Relaxed structures: GaB3N2As2

In GaB3N2As2, every As atom was replaced by P or Sb. Each began in the structure of GaB3N2As2, and the atoms and the lattice relaxed within its symmetry.

GaB3N2Sb2 (Pmm2), held on the lattice of GaB3N2As2, relaxed in rVV10:
{"group": "Pmm2", "cell": {"a": 3.177, "b": 6.694, "c": 5.529}, "sites": [["B", "1b", 0, 0.5, 0.6423], ["B", "1c", 0.5, 0, 0.5227], ["B", "1d", 0.5, 0.5, 0.0079], ["Ga", "1a", 0, 0, 0.1437], ["N", "1c", 0.5, 0, 0.2799], ["N", "1d", 0.5, 0.5, 0.7519], ["Sb", "1a", 0, 0, 0.7343], ["Sb", "1b", 0, 0.5, 0.2507]]}
